Relaxed structures: Pt2PdCu3

One point defect at a time was put into Pt2PdCu3: Pd-on-Cu antisite (next to 4 Cu and 8 Pt); Cu vacancy (next to 4 Cu, 4 Pd and 4 Pt). The perfect cell has 54 atoms. Its lattice was held, and the atoms relaxed.

A neutral Pd-on-Cu antisite (next to 4 Cu and 8 Pt) in Pt2PdCu3 (P4/mmm), 54-atom cell, relaxed in r2SCAN:
{"group": "P4/mmm", "cell": {"a": 8.257, "c": 10.619}, "sites": [["Cu", "2g", 0, 0, 0.1634], ["Cu", "4k", 0.332, 0.332, 0.5], ["Cu", "4m", 0, 0.3324, 0.5], ["Cu", "8r", 0.3349, 0.3349, 0.1654], ["Cu", "8s", 0, 0.3352, 0.1639], ["Pd", "1b", 0, 0, 0.5], ["Pd", "1c", 0.5, 0.5, 0], ["Pd", "4j", 0.1673, 0.1673, 0], ["Pd", "4n", 0.1677, 0.5, 0], ["Pt", "2h", 0.5, 0.5, 0.3339], ["Pt", "8r", 0.1686, 0.1686, 0.3269], ["Pt", "8t", 0.1666, 0.5, 0.332]]}

A neutral Pd-on-Cu antisite (next to 4 Cu and 8 Pt) in Pt2PdCu3 (P4/mmm), 54-atom cell, relaxed in PBEsol:
{"group": "P4/mmm", "cell": {"a": 8.197, "c": 10.597}, "sites": [["Cu", "2g", 0, 0, 0.1633], ["Cu", "4k", 0.3319, 0.3319, 0.5], ["Cu", "4m", 0, 0.3327, 0.5], ["Cu", "8r", 0.3348, 0.3348, 0.1653], ["Cu", "8s", 0, 0.335, 0.1638], ["Pd", "1b", 0, 0, 0.5], ["Pd", "1c", 0.5, 0.5, 0], ["Pd", "4j", 0.1673, 0.1673, 0], ["Pd", "4n", 0.1677, 0.5, 0], ["Pt", "2h", 0.5, 0.5, 0.334], ["Pt", "8r", 0.1684, 0.1684, 0.3273], ["Pt", "8t", 0.1666, 0.5, 0.332]]}

A neutral Cu vacancy (next to 4 Cu, 4 Pd and 4 Pt) in Pt2PdCu3 (P4/mmm), 54-atom cell, relaxed in r2SCAN:
{"group": "P4mm", "cell": {"a": 8.257, "c": 10.619}, "sites": [["Cu", "1a", 0, 0, 0.4971], ["Cu", "1a", 0, 0, 0.8367], ["Cu", "4d", 0.3308, 0.3308, 0.8346], ["Cu", "4d", 0.3315, 0.3315, 0.4999], ["Cu", "4d", 0.3344, 0.3344, 0.1659], ["Cu", "4e", 0, 0.3308, 0.4983], ["Cu", "4e", 0, 0.331, 0.8356], ["Cu", "4e", 0, 0.3376, 0.1659], ["Pd", "1b", 0.5, 0.5, 0.9977], ["Pd", "4d", 0.1647, 0.1647, 0.0057], ["Pd", "4f", 0.1669, 0.5, 0.9994], ["Pt", "1b", 0.5, 0.5, 0.334], ["Pt", "1b", 0.5, 0.5, 0.6692], ["Pt", "4d", 0.1639, 0.1639, 0.3259], ["Pt", "4d", 0.1659, 0.1659, 0.6678], ["Pt", "4f", 0.1657, 0.5, 0.6679], ["Pt", "4f", 0.167, 0.5, 0.333]]}

A neutral Cu vacancy (next to 4 Cu, 4 Pd and 4 Pt) in Pt2PdCu3 (P4/mmm), 54-atom cell, relaxed in PBEsol:
{"group": "P4mm", "cell": {"a": 8.197, "c": 10.597}, "sites": [["Cu", "1a", 0, 0, 0.497], ["Cu", "1a", 0, 0, 0.8371], ["Cu", "4d", 0.3307, 0.3307, 0.8348], ["Cu", "4d", 0.3315, 0.3315, 0.4999], ["Cu", "4d", 0.3347, 0.3347, 0.1656], ["Cu", "4e", 0, 0.3308, 0.4982], ["Cu", "4e", 0, 0.3308, 0.836], ["Cu", "4e", 0, 0.3378, 0.1657], ["Pd", "1b", 0.5, 0.5, 0.9974], ["Pd", "4d", 0.1646, 0.1646, 0.006], ["Pd", "4f", 0.1669, 0.5, 0.9994], ["Pt", "1b", 0.5, 0.5, 0.3343], ["Pt", "1b", 0.5, 0.5, 0.6693], ["Pt", "4d", 0.1639, 0.1639, 0.3256], ["Pt", "4d", 0.1659, 0.1659, 0.6677], ["Pt", "4f", 0.1657, 0.5, 0.6678], ["Pt", "4f", 0.1671, 0.5, 0.3331]]}
